Tetragonal YHf2TaO8 from first principles

This crystal was derived from LuHf2TaO8 (I-4; itself made from ZrGeO4 by substitution) by replacing Lu by Y.

Method
The geometry is from r2SCAN (VASP, 520 eV cutoff) under symmetry constraints. Single-point runs followed with revPBE (GPAW). Values from PBEsol (VASP) and the machine-learned potential MACE-MPA-0 follow a separate relaxation.

Computing times, on virtual CPUs of a shared server
Method | k-points | One run
r2SCAN (VASP) | 5×5×5 | not given
PBEsol (VASP) | 5×5×5 | not given
revPBE (GPAW) | 5×5×5 | 5.3 min on 2 CPUs
SCAN (VASP) | 5×5×5 | not given
MACE-MPA-0 | n/a | under 1 s on 1 CPU
One run is the wall time to compute the 12-atom cell from scratch, at fixed geometry with those k-points, plus any analysis of its bands, orbitals and charges, which differs between methods.

A machine-learned potential finds that this structure, once disturbed, distorts and gains at least 8 meV per atom.

Structure
Tetragonal, I-4 (No. 82), with a = 5.132 Å, c = 10.489 Å
O 8g (0.271, 0.313, 0.3547), 8g (0.292, 0.267, 0.0953)
Y 2d (1/2, 0, 1/4)
Hf 2c (0, 1/2, 1/4), 2a (0, 0, 0)
Ta 2b (0, 0, 1/2)

Y has 8 O at 2.27 to 2.38 Å; Hf has 8 O at 2.02 to 2.51 Å; Ta has 4 O at 1.89 Å.

Properties
Property | r2SCAN | PBEsol | MACE-MPA-0 | revPBE
Band gap (eV) | 4.33 | 3.83 | n/a | 3.94
Formation energy (eV/atom) | −3.691 | −3.463 | −3.509 | n/a
Volume per atom (Å³) | 11.51 | 11.33 | 11.86 | n/a
Harmonic-mean electron mass (m_e) | 1.909 | 1.874 | n/a | n/a
Harmonic-mean hole mass (m_e) | 1.88 | n/a | n/a | n/a

In r2SCAN the gap is indirect; the valence edge is mainly O p; the conduction edge is mainly Ta d.

Stability
At 0 K, MACE-MPA-0 finds it unstable against strain.